Relaxed structures: KIrS2

The outermost plane of K on both faces of a (11-20) film of KIrS2 was replaced by Rb, Ag or Cs. The film has 24 atoms in its cell. They relaxed, at the in-plane lattice that an earlier step gave it.

A (11-20) film of KIrS2, about 11 Å thick (on the ordered crystal's own axes), relaxed in PBEsol:
24
Lattice="6.8176 0 0 0 6.3627 0 0 0 22.1778" pbc="T T F"
K 0 3.181 5.847
S 4.506 1.178 6.554
S 2.311 5.185 6.554
Ir 3.409 3.181 6.747
K 0 0 8.096
Ir 3.409 0 8.354
S 2.333 2.065 8.375
S 4.484 4.298 8.375
K 0 3.181 10.072
S 4.54 1.067 10.183
Ir 3.409 3.181 10.181
S 2.277 5.295 10.183
Ir 3.409 0 11.997
S 2.277 2.114 11.994
S 4.54 4.249 11.994
K 0 0 12.106
S 4.484 1.117 13.803
Ir 3.409 3.181 13.824
S 2.333 5.246 13.803
K 0 3.181 14.082
Ir 3.409 0 15.43
S 2.311 2.003 15.624
S 4.506 4.36 15.624
K 0 0 16.33

A (11-20) film of KIrS2, about 11 Å thick (on the ordered crystal's own axes), relaxed in r2SCAN:
24
Lattice="6.8176 0 0 0 6.3627 0 0 0 22.1778" pbc="T T F"
K 0 3.181 5.769
S 4.54 1.177 6.525
S 2.278 5.186 6.525
Ir 3.409 3.181 6.719
K 0 0 8.109
Ir 3.409 0 8.334
S 2.315 2.071 8.346
S 4.503 4.292 8.346
K 0 3.181 10.056
S 4.561 1.06 10.179
Ir 3.409 3.181 10.174
S 2.256 5.302 10.179
Ir 3.409 0 12.004
S 2.256 2.121 11.999
S 4.561 4.242 11.999
K 0 0 12.122
S 4.503 1.111 13.831
Ir 3.409 3.181 13.844
S 2.315 5.252 13.831
K 0 3.181 14.069
Ir 3.409 0 15.459
S 2.278 2.005 15.653
S 4.54 4.358 15.653
K 0 0 16.409

A (11-20) film of KIrS2, about 11 Å thick (on the ordered crystal's own axes), with Rb for the outermost K, relaxed in PBEsol:
24
Lattice="6.8176 0 0 0 6.3627 0 0 0 23.4815" pbc="T T F"
Rb 0 3.181 6.266
S 4.49 1.171 7.201
S 2.327 5.191 7.201
Ir 3.409 3.181 7.401
K 0 0 8.737
Ir 3.409 0 9.007
S 2.332 2.064 9.028
S 4.485 4.299 9.028
K 0 3.181 10.712
S 4.54 1.067 10.837
Ir 3.409 3.181 10.832
S 2.277 5.296 10.837
Ir 3.409 0 12.65
S 2.277 2.114 12.645
S 4.54 4.248 12.645
K 0 0 12.77
S 4.485 1.118 14.453
Ir 3.409 3.181 14.475
S 2.332 5.245 14.453
K 0 3.181 14.744
Ir 3.409 0 16.08
S 2.327 2.01 16.281
S 4.49 4.353 16.281
Rb 0 0 17.216

A (11-20) film of KIrS2, about 11 Å thick (on the ordered crystal's own axes), with Rb for the outermost K, relaxed in r2SCAN:
24
Lattice="6.8176 0 0 0 6.3627 0 0 0 23.4815" pbc="T T F"
Rb 0 3.181 6.156
S 4.524 1.169 7.173
S 2.294 5.193 7.173
Ir 3.409 3.181 7.374
K 0 0 8.75
Ir 3.409 0 8.987
S 2.313 2.069 9
S 4.504 4.294 9
K 0 3.181 10.696
S 4.562 1.06 10.833
Ir 3.409 3.181 10.825
S 2.256 5.302 10.833
S 2.256 2.121 12.649
S 4.562 4.242 12.649
Ir 3.409 0 12.657
K 0 0 12.785
S 4.504 1.112 14.482
Ir 3.409 3.181 14.494
S 2.313 5.25 14.482
K 0 3.181 14.732
Ir 3.409 0 16.108
S 2.294 2.012 16.308
S 4.524 4.351 16.308
Rb 0 0 17.326

A (11-20) film of KIrS2, about 11 Å thick (on the ordered crystal's own axes), with Ag for the outermost K, relaxed in PBEsol:
24
Lattice="6.8176 0 0 0 6.3627 0 0 0 23.4815" pbc="T T F"
S 4.666 1.273 7.292
S 2.151 5.09 7.292
Ir 3.409 3.181 7.414
Ag 0 3.181 7.663
K 0 0 8.773
Ir 3.409 0 9.006
S 2.32 2.082 9.034
S 4.497 4.28 9.034
S 4.54 1.073 10.821
K 0 3.181 10.837
Ir 3.409 3.181 10.841
S 2.278 5.29 10.821
K 0 0 12.645
Ir 3.409 0 12.64
S 2.278 2.108 12.661
S 4.54 4.254 12.661
S 4.497 1.099 14.447
S 2.32 5.264 14.447
Ir 3.409 3.181 14.476
K 0 3.181 14.708
Ag 0 0 15.818
Ir 3.409 0 16.067
S 2.151 1.908 16.19
S 4.666 4.454 16.19

A (11-20) film of KIrS2, about 11 Å thick (on the ordered crystal's own axes), with Ag for the outermost K, relaxed in r2SCAN:
24
Lattice="6.8176 0 0 0 6.3627 0 0 0 23.4815" pbc="T T F"
S 4.691 1.265 7.231
S 2.127 5.097 7.231
Ir 3.409 3.181 7.377
Ag 0 3.181 7.515
K 0 0 8.783
Ir 3.409 0 8.991
S 2.312 2.084 9.004
S 4.505 4.279 9.004
S 4.559 1.063 10.818
K 0 3.181 10.78
Ir 3.409 3.181 10.833
S 2.259 5.299 10.818
Ir 3.409 0 12.648
K 0 0 12.702
S 2.259 2.118 12.664
S 4.559 4.245 12.664
S 4.505 1.097 14.478
Ir 3.409 3.181 14.49
S 2.312 5.265 14.478
K 0 3.181 14.698
Ag 0 0 15.967
Ir 3.409 0 16.104
S 2.127 1.916 16.251
S 4.691 4.447 16.251

A (11-20) film of KIrS2, about 11 Å thick (on the ordered crystal's own axes), with Cs for the outermost K, relaxed in PBEsol:
24
Lattice="6.8176 0 0 0 6.3627 0 0 0 23.4815" pbc="T T F"
Cs 0 3.181 6.013
S 4.482 1.167 7.201
S 2.335 5.196 7.201
Ir 3.409 3.181 7.401
K 0 0 8.728
Ir 3.409 0 9.008
S 2.332 2.064 9.029
S 4.486 4.299 9.029
K 0 3.181 10.701
S 4.541 1.067 10.838
Ir 3.409 3.181 10.831
S 2.277 5.296 10.838
S 2.277 2.114 12.644
S 4.541 4.248 12.644
Ir 3.409 0 12.65
K 0 0 12.781
S 4.486 1.118 14.452
Ir 3.409 3.181 14.473
S 2.332 5.245 14.452
K 0 3.181 14.754
Ir 3.409 0 16.081
S 2.335 2.014 16.28
S 4.482 4.348 16.28
Cs 0 0 17.468

A (11-20) film of KIrS2, about 11 Å thick (on the ordered crystal's own axes), with Cs for the outermost K, relaxed in r2SCAN:
24
Lattice="6.8176 0 0 0 6.3627 0 0 0 23.4815" pbc="T T F"
Cs 0 3.181 5.869
S 4.515 1.165 7.173
S 2.303 5.197 7.173
Ir 3.409 3.181 7.375
K 0 0 8.739
Ir 3.409 0 8.988
S 2.312 2.069 9.002
S 4.505 4.294 9.002
K 0 3.181 10.688
S 4.563 1.06 10.834
Ir 3.409 3.181 10.824
S 2.255 5.303 10.834
S 2.255 2.121 12.648
S 4.563 4.241 12.648
Ir 3.409 0 12.657
K 0 0 12.793
S 4.505 1.113 14.48
Ir 3.409 3.181 14.494
S 2.312 5.25 14.48
K 0 3.181 14.743
Ir 3.409 0 16.106
S 2.303 2.016 16.308
S 4.515 4.347 16.308
Cs 0 0 17.613
